Relaxed structures: SnSTe

Biaxial strain was applied to SnSTe in the (100) plane. Positive strain is tensile. Indices refer to the conventional cell of the ordered crystal (C2/m). The atoms and the rest of the lattice relaxed, so that the only stress is the imposed one.

SnSTe (C2/m), relaxed in rVV10 (our DFT code):
{"group": "C2/m", "cell": {"a": 13.078, "b": 3.906, "c": 6.93, "beta": 95.3}, "sites": [["S", "4i", 0.1086, 0.5, 0.8508], ["Sn", "2a", 0, 0, 0], ["Sn", "2d", 0, 0.5, 0.5], ["Te", "4i", 0.147, 0, 0.3513]]}

SnSTe (C2/m), relaxed in LDA (VASP):
{"group": "C2/m", "cell": {"a": 12.769, "b": 3.785, "c": 6.718, "beta": 95.51}, "sites": [["S", "4i", 0.1093, 0.5, 0.8508], ["Sn", "2a", 0, 0, 0], ["Sn", "2d", 0, 0.5, 0.5], ["Te", "4i", 0.1478, 0, 0.3536]]}

SnSTe (C2/m), relaxed in rev-vdW-DF2 (CP2K):
{"group": "C2/m", "cell": {"a": 13.153, "b": 3.929, "c": 6.89, "beta": 94.83}, "sites": [["S", "4i", 0.1089, 0.5, 0.8493], ["Sn", "2a", 0, 0, 0], ["Sn", "2d", 0, 0.5, 0.5], ["Te", "4i", 0.1444, 0, 0.3504]]}

SnSTe (C2/m), -1.6% biaxial strain in the (100) plane, relaxed in r2SCAN+rVV10 (our DFT code):
{"group": "C2/m", "cell": {"a": 13.535, "b": 3.806, "c": 6.608, "beta": 94.45}, "sites": [["S", "4i", 0.104, 0.5, 0.848], ["Sn", "2a", 0, 0, 0], ["Sn", "2d", 0, 0.5, 0.5], ["Te", "4i", 0.1387, 0, 0.353]]}

SnSTe (C2/m), -1.6% biaxial strain in the (100) plane, relaxed in rVV10 (our DFT code):
{"group": "C2/m", "cell": {"a": 13.319, "b": 3.844, "c": 6.818, "beta": 94.26}, "sites": [["S", "4i", 0.1081, 0.5, 0.848], ["Sn", "2a", 0, 0, 0], ["Sn", "2d", 0, 0.5, 0.5], ["Te", "4i", 0.1458, 0, 0.3475]]}

SnSTe (C2/m), -1.6% biaxial strain in the (100) plane, relaxed in LDA (VASP):
{"group": "C2/m", "cell": {"a": 13.023, "b": 3.724, "c": 6.61, "beta": 94.43}, "sites": [["S", "4i", 0.1088, 0.5, 0.8481], ["Sn", "2a", 0, 0, 0], ["Sn", "2d", 0, 0.5, 0.5], ["Te", "4i", 0.1464, 0, 0.3499]]}

SnSTe (C2/m), -1.6% biaxial strain in the (100) plane, relaxed in rev-vdW-DF2 (CP2K):
{"group": "C2/m", "cell": {"a": 13.41, "b": 3.866, "c": 6.779, "beta": 93.57}, "sites": [["S", "4i", 0.1081, 0.5, 0.8458], ["Sn", "2a", 0, 0, 0], ["Sn", "2d", 0, 0.5, 0.5], ["Te", "4i", 0.1431, 0, 0.3452]]}

SnSTe (C2/m), -0.8% biaxial strain in the (100) plane, relaxed in r2SCAN+rVV10 (our DFT code):
{"group": "C2/m", "cell": {"a": 13.436, "b": 3.837, "c": 6.662, "beta": 94.95}, "sites": [["S", "4i", 0.104, 0.5, 0.8492], ["Sn", "2a", 0, 0, 0], ["Sn", "2d", 0, 0.5, 0.5], ["Te", "4i", 0.1389, 0, 0.355]]}

SnSTe (C2/m), -0.8% biaxial strain in the (100) plane, relaxed in rVV10 (our DFT code):
{"group": "C2/m", "cell": {"a": 13.209, "b": 3.875, "c": 6.873, "beta": 94.72}, "sites": [["S", "4i", 0.1082, 0.5, 0.8492], ["Sn", "2a", 0, 0, 0], ["Sn", "2d", 0, 0.5, 0.5], ["Te", "4i", 0.1463, 0, 0.349]]}

SnSTe (C2/m), -0.8% biaxial strain in the (100) plane, relaxed in LDA (VASP):
{"group": "C2/m", "cell": {"a": 12.922, "b": 3.754, "c": 6.663, "beta": 94.87}, "sites": [["S", "4i", 0.1088, 0.5, 0.8492], ["Sn", "2a", 0, 0, 0], ["Sn", "2d", 0, 0.5, 0.5], ["Te", "4i", 0.1468, 0, 0.3513]]}

SnSTe (C2/m), -0.8% biaxial strain in the (100) plane, relaxed in rev-vdW-DF2 (CP2K):
{"group": "C2/m", "cell": {"a": 13.293, "b": 3.897, "c": 6.834, "beta": 94.17}, "sites": [["S", "4i", 0.1084, 0.5, 0.8475], ["Sn", "2a", 0, 0, 0], ["Sn", "2d", 0, 0.5, 0.5], ["Te", "4i", 0.1436, 0, 0.3476]]}

SnSTe (C2/m), +0.8% biaxial strain in the (100) plane, relaxed in r2SCAN+rVV10 (our DFT code):
{"group": "C2/m", "cell": {"a": 13.24, "b": 3.899, "c": 6.77, "beta": 95.73}, "sites": [["S", "4i", 0.104, 0.5, 0.8508], ["Sn", "2a", 0, 0, 0], ["Sn", "2d", 0, 0.5, 0.5], ["Te", "4i", 0.1392, 0, 0.3578]]}

SnSTe (C2/m), +0.8% biaxial strain in the (100) plane, relaxed in rVV10 (our DFT code):
{"group": "C2/m", "cell": {"a": 12.928, "b": 3.938, "c": 6.985, "beta": 95.79}, "sites": [["S", "4i", 0.1092, 0.5, 0.8521], ["Sn", "2a", 0, 0, 0], ["Sn", "2d", 0, 0.5, 0.5], ["Te", "4i", 0.1478, 0, 0.3534]]}

SnSTe (C2/m), +0.8% biaxial strain in the (100) plane, relaxed in LDA (VASP):
{"group": "C2/m", "cell": {"a": 12.598, "b": 3.814, "c": 6.772, "beta": 96.15}, "sites": [["S", "4i", 0.1099, 0.5, 0.8526], ["Sn", "2a", 0, 0, 0], ["Sn", "2d", 0, 0.5, 0.5], ["Te", "4i", 0.149, 0, 0.3561]]}

SnSTe (C2/m), +0.8% biaxial strain in the (100) plane, relaxed in rev-vdW-DF2 (CP2K):
{"group": "C2/m", "cell": {"a": 13.007, "b": 3.96, "c": 6.944, "beta": 95.38}, "sites": [["S", "4i", 0.1094, 0.5, 0.8508], ["Sn", "2a", 0, 0, 0], ["Sn", "2d", 0, 0.5, 0.5], ["Te", "4i", 0.1452, 0, 0.3528]]}

SnSTe (C2/m), +1.6% biaxial strain in the (100) plane, relaxed in r2SCAN+rVV10 (our DFT code):
{"group": "C2/m", "cell": {"a": 13.14, "b": 3.93, "c": 6.824, "beta": 96.04}, "sites": [["S", "4i", 0.1039, 0.5, 0.8515], ["Sn", "2a", 0, 0, 0], ["Sn", "2d", 0, 0.5, 0.5], ["Te", "4i", 0.1394, 0, 0.359]]}

SnSTe (C2/m), +1.6% biaxial strain in the (100) plane, relaxed in rVV10 (our DFT code):
{"group": "C2/m", "cell": {"a": 12.781, "b": 3.969, "c": 7.04, "beta": 96.22}, "sites": [["S", "4i", 0.1097, 0.5, 0.8534], ["Sn", "2a", 0, 0, 0], ["Sn", "2d", 0, 0.5, 0.5], ["Te", "4i", 0.1487, 0, 0.3552]]}

SnSTe (C2/m), +1.6% biaxial strain in the (100) plane, relaxed in LDA (VASP):
{"group": "C2/m", "cell": {"a": 12.448, "b": 3.845, "c": 6.826, "beta": 96.57}, "sites": [["S", "4i", 0.1104, 0.5, 0.8537], ["Sn", "2a", 0, 0, 0], ["Sn", "2d", 0, 0.5, 0.5], ["Te", "4i", 0.1499, 0, 0.3578]]}

SnSTe (C2/m), +1.6% biaxial strain in the (100) plane, relaxed in rev-vdW-DF2 (CP2K):
{"group": "C2/m", "cell": {"a": 12.842, "b": 3.991, "c": 6.999, "beta": 95.86}, "sites": [["S", "4i", 0.1101, 0.5, 0.8524], ["Sn", "2a", 0, 0, 0], ["Sn", "2d", 0, 0.5, 0.5], ["Te", "4i", 0.1463, 0, 0.3549]]}

SnSTe (C2/m), +1.6% biaxial strain in the (100) plane, other dimensions held, relaxed in r2SCAN+rVV10 (our DFT code):
{"group": "C2/m", "cell": {"a": 13.341, "b": 3.93, "c": 6.824, "beta": 95.47}, "sites": [["S", "4i", 0.1023, 0.5, 0.8494], ["Sn", "2a", 0, 0, 0], ["Sn", "2d", 0, 0.5, 0.5], ["Te", "4i", 0.1374, 0, 0.3569]]}

SnSTe (C2/m), +1.6% biaxial strain in the (100) plane, other dimensions held, relaxed in rVV10 (our DFT code):
{"group": "C2/m", "cell": {"a": 13.074, "b": 3.969, "c": 7.04, "beta": 95.37}, "sites": [["S", "4i", 0.107, 0.5, 0.85], ["Sn", "2a", 0, 0, 0], ["Sn", "2d", 0, 0.5, 0.5], ["Te", "4i", 0.1458, 0, 0.3524]]}

SnSTe (C2/m), +1.6% biaxial strain in the (100) plane, other dimensions held, relaxed in LDA (VASP):
{"group": "C2/m", "cell": {"a": 12.772, "b": 3.845, "c": 6.825, "beta": 95.57}, "sites": [["S", "4i", 0.1072, 0.5, 0.85], ["Sn", "2a", 0, 0, 0], ["Sn", "2d", 0, 0.5, 0.5], ["Te", "4i", 0.1463, 0, 0.3546]]}

SnSTe (C2/m), +1.6% biaxial strain in the (100) plane, other dimensions held, relaxed in rev-vdW-DF2 (CP2K):
{"group": "C2/m", "cell": {"a": 13.16, "b": 3.991, "c": 7.0, "beta": 94.89}, "sites": [["S", "4i", 0.1073, 0.5, 0.8485], ["Sn", "2a", 0, 0, 0], ["Sn", "2d", 0, 0.5, 0.5], ["Te", "4i", 0.143, 0, 0.3513]]}
